Computed properties of Ba2HF3 (R3m)

The starting structure is that of BaF2 (Fm-3m), with 1/4 of the F replaced by H in one ordered arrangement.

The geometry is from PBEsol (GPAW, 600 eV cutoff) under symmetry constraints. Single-point runs followed with the hybrid PBE0@PBE (GPAW) and GLLB-SC (GPAW). Values from the machine-learned potential PET-MAD-S 1.6 follow a separate relaxation.

Computing times, on virtual CPUs of a shared server
Method | k-points | One run
PBEsol (GPAW) | 6×6×6 | 2.4 min on 2 CPUs
GLLB-SC (GPAW) | 6×6×6 | 4.3 min on 2 CPUs
PBE0@PBE (GPAW) | 4×4×4 | 5.8 min on 2 CPUs
PET-MAD-S 1.6 | n/a | under 1 s on 1 CPU
One run is the wall time to compute the 6-atom cell from scratch, at fixed geometry with those k-points, plus any analysis of its bands, orbitals and charges, which differs between methods.

The crystal is trigonal (R3m). Its primitive cell in extended XYZ format, in Å:
6
Lattice="2.184 -3.7828 0 -2.184 -3.7828 0 0 2.5219 -7.1274" pbc="T T T"
H 0 0 -2.672
F 0 -2.522 -6.239
F 0 -5.044 -4.44
F 0 -2.522 -0.903
Ba 0 -5.044 -7.12
Ba 0 -2.522 -3.571

At 0 K, PBEsol finds no imaginary vibration at the zone centre.

Property | Method and value
Band gap (eV) | PBEsol gives 4.02, PBE0@PBE gives 6.05, GLLB-SC gives 8.35
Formation energy (eV/atom) | PBEsol gives −3.021, PET-MAD-S 1.6 gives −3.334
Volume per atom (Å³) | PBEsol gives 19.63, PET-MAD-S 1.6 gives 19.88
Bulk modulus (GPa) | PBEsol gives 53, PET-MAD-S 1.6 gives 52
Harmonic-mean electron mass (m_e) | PBEsol gives 1.594, GLLB-SC gives 1.415
Shear modulus (GPa) | PBEsol gives 25, PET-MAD-S 1.6 gives 27
Debye temperature from elasticity (K) | PBEsol gives 282, PET-MAD-S 1.6 gives 297
Highest TO phonon at Γ (cm⁻¹) | PBEsol gives 804, PET-MAD-S 1.6 gives 815

In PBEsol the gap is indirect. Local-orbital PBE+D3(BJ) in the program SIESTA disagrees on the harmonic-mean electron mass, giving 0.934 m_e.